Trigonal GaY4N5 from first principles

GaY4N5 was built from GaAl4N5 (R3m; itself made from AlN by substitution) by replacing Al by Y.

How was it computed?
Structure relaxed by PBE in the program Quantum ESPRESSO. Also run on that structure: optB86b-vdW (VASP). Relaxed separately: the machine-learned potential PET-OMat-S.

Computing times, on virtual CPUs of a shared server
Method | k-points | One run
PBE (Quantum ESPRESSO) | 8×8×8 | 4.4 min on 8 CPUs
optB86b-vdW (VASP) | 8×8×8 | not given
PET-OMat-S | n/a | under 1 s on 1 CPU
One run is the wall time to compute the 10-atom cell from scratch, at fixed geometry with those k-points, plus any analysis of its bands, orbitals and charges, which differs between methods.

Where are the atoms?
data_GaY4N5
_symmetry_space_group_name_H-M 'R3m'
_symmetry_Int_Tables_number 160
_cell_length_a 3.647
_cell_length_b 3.647
_cell_length_c 44.621
_cell_angle_alpha 90
_cell_angle_beta 90
_cell_angle_gamma 120
loop_
_atom_site_label
_atom_site_fract_x
_atom_site_fract_y
_atom_site_fract_z
N1 0 0 0.6552
N2 0 0 0.2525
N3 0 0 0.8496
N4 0 0 0.4467
N5 0 0 0.0455
Y1 0 0 0.6038
Y2 0 0 0.2012
Y3 0 0 0.7983
Y4 0 0 0.3955
Ga1 0 0 0.0019

Y has 4 N at 2.23 to 2.29 Å; Ga has 4 N at 1.95 to 2.19 Å.

What is known of its stability?
At 0 K, PET-OMat-S finds no imaginary vibration in a supercell of 40 atoms.

What does the calculation predict?
Property | Method and value
Band gap (eV) | PBE gives 0.91, optB86b-vdW gives 0.87
Formation energy (eV/atom) | PBE gives −1.175, PET-OMat-S gives −1.242
Volume per atom (Å³) | PBE gives 17.14, PET-OMat-S gives 17.13
Bulk modulus (GPa) | PET-OMat-S gives 111
Harmonic-mean electron mass (m_e) | optB86b-vdW gives 0.210

In PBE the gap is indirect; the valence edge is mainly N p. mBJ in the program VASP has no result, as it failed a test of convergence.